Relaxed structures: YTaO4

Hydrostatic pressure was applied to YTaO4. The atoms and the lattice relaxed at each pressure.

YTaO4 (P-4m2), at 2.5 GPa, relaxed in PBEsol (ABINIT):
{"group": "P-4m2", "cell": {"a": 3.536, "c": 5.304}, "sites": [["O", "2g", 0, 0.5, 0.1817], ["O", "2g", 0, 0.5, 0.7355], ["Ta", "1a", 0, 0, 0], ["Y", "1c", 0.5, 0.5, 0.5]]}

YTaO4 (P-4m2), at 5 GPa, relaxed in PBEsol (ABINIT):
{"group": "P-4m2", "cell": {"a": 3.525, "c": 5.272}, "sites": [["O", "2g", 0, 0.5, 0.1848], ["O", "2g", 0, 0.5, 0.7375], ["Ta", "1a", 0, 0, 0], ["Y", "1c", 0.5, 0.5, 0.5]]}

YTaO4 (P-4m2), at 7.5 GPa, relaxed in PBEsol (ABINIT):
{"group": "P-4m2", "cell": {"a": 3.515, "c": 5.242}, "sites": [["O", "2g", 0, 0.5, 0.1877], ["O", "2g", 0, 0.5, 0.7394], ["Ta", "1a", 0, 0, 0], ["Y", "1c", 0.5, 0.5, 0.5]]}

YTaO4 (P-4m2), at 10 GPa, relaxed in PBEsol (ABINIT):
{"group": "P-4m2", "cell": {"a": 3.505, "c": 5.215}, "sites": [["O", "2g", 0, 0.5, 0.1905], ["O", "2g", 0, 0.5, 0.7413], ["Ta", "1a", 0, 0, 0], ["Y", "1c", 0.5, 0.5, 0.5]]}
